Relaxed structures: In2Al3N5

One point defect at a time was put into In2Al3N5: N vacancy (site 1 of 3); N vacancy (site 3 of 3). The perfect cell has 40 atoms. Its lattice was held, and the atoms relaxed.

A neutral N vacancy (site 1 of 3) in In2Al3N5 (R-3m), 40-atom cell, relaxed in PBE (VASP):
{"group": "R3m", "cell": {"a": 6.115, "c": 38.002}, "sites": [["Al", "3a", 0, 0, 0.3019], ["Al", "3a", 0, 0, 0.5], ["Al", "3a", 0, 0, 0.6971], ["Al", "9b", 0.0008, 0.5004, 0.6986], ["Al", "9b", 0.1673, 0.3346, 0.8337], ["Al", "9b", 0.1762, 0.3524, 0.6377], ["In", "3a", 0, 0, 0.0991], ["In", "3a", 0, 0, 0.9], ["In", "9b", 0.1673, 0.3346, 0.4325], ["In", "9b", 0.1728, 0.3456, 0.2355], ["N", "3a", 0, 0, 0.001], ["N", "3a", 0, 0, 0.197], ["N", "3a", 0, 0, 0.3914], ["N", "3a", 0, 0, 0.8029], ["N", "9b", 0.0015, 0.5007, 0.8037], ["N", "9b", 0.0048, 0.5024, 0.6077], ["N", "9b", 0.1668, 0.3335, 0.7258], ["N", "9b", 0.169, 0.338, 0.5275], ["N", "9b", 0.1705, 0.341, 0.3317]]}

A neutral N vacancy (site 3 of 3) in In2Al3N5 (R-3m), 40-atom cell, relaxed in PBE (VASP):
{"group": "R-3m", "cell": {"a": 6.115, "c": 38.002}, "sites": [["Al", "3b", 0, 0, 0.5], ["Al", "6c", 0, 0, 0.3024], ["Al", "9d", 0, 0.5, 0.5], ["Al", "18h", 0.0092, 0.5046, 0.3022], ["In", "6c", 0, 0, 0.0984], ["In", "18h", 0.0014, 0.5007, 0.901], ["N", "6c", 0, 0, 0.1952], ["N", "6c", 0, 0, 0.3929], ["N", "9e", 0, 0.5, 0], ["N", "18h", 0.0001, 0.5, 0.196], ["N", "18h", 0.0037, 0.5019, 0.6081]]}
